Computed properties of NiPtAsI (P3m1)

This crystal was built from PdPtAsI (P3m1; itself made from PdTe by substitution) by replacing Pd by Ni.

How was it computed?
The geometry is from PBE (GPAW, 650 eV cutoff) under symmetry constraints. Values from the machine-learned potential SevenNet-0 and PBEsol (VASP) follow a separate relaxation.

Computing times, on virtual CPUs of a shared server
Method | k-points | One run
PBE (GPAW) | 11×11×6 | 2.2 min on 4 CPUs
PBEsol (VASP) | 11×11×6 | not given
SevenNet-0 | n/a | under 1 s on 1 CPU
One run is the wall time to compute the 4-atom cell from scratch, at fixed geometry with those k-points, plus any analysis of its bands, orbitals and charges, which differs between methods.

A machine-learned potential finds that this structure, once disturbed, distorts and gains at least 123 meV per atom. The density of states is a broadened average over interpolated bands, and can be 20% or more from the value at the Fermi level itself. The properties listed below are for a state with no moment on Ni. The formation energy's elemental references include the I2 molecule. The Fermi velocity is from interpolated bands, which at times puts it 10 to 20% too low.

Where are the atoms?
data_NiPtAsI
_symmetry_space_group_name_H-M 'P3m1'
_symmetry_Int_Tables_number 156
_cell_length_a 3.815
_cell_length_b 3.815
_cell_length_c 6.409
_cell_angle_alpha 90
_cell_angle_beta 90
_cell_angle_gamma 120
loop_
_atom_site_label
_atom_site_fract_x
_atom_site_fract_y
_atom_site_fract_z
As1 0.6667 0.3333 0.764
Ni1 0 0 0.9589
I1 0.3333 0.6667 0.2121
Pt1 0 0 0.565

What is known of its stability?
At 0 K, SevenNet-0 finds it unstable, with imaginary vibration in a supercell of 32 atoms (down to 55i cm⁻¹).

What does the calculation predict?
Formation energy (eV/atom): PBE gives 0.010, SevenNet-0 gives −0.076, PBEsol gives −0.052
Volume per atom (Å³): PBE gives 20.20, SevenNet-0 gives 19.82, PBEsol gives 18.90
Density of states at E_F (states/eV per atom): PBE gives 0.63, PBEsol gives 0.57
Mean Fermi velocity (10⁵ m/s): PBE gives 3.3, PBEsol gives 3.7

It has no band gap in PBE, and the states at the Fermi level are mainly Ni d and Pt d.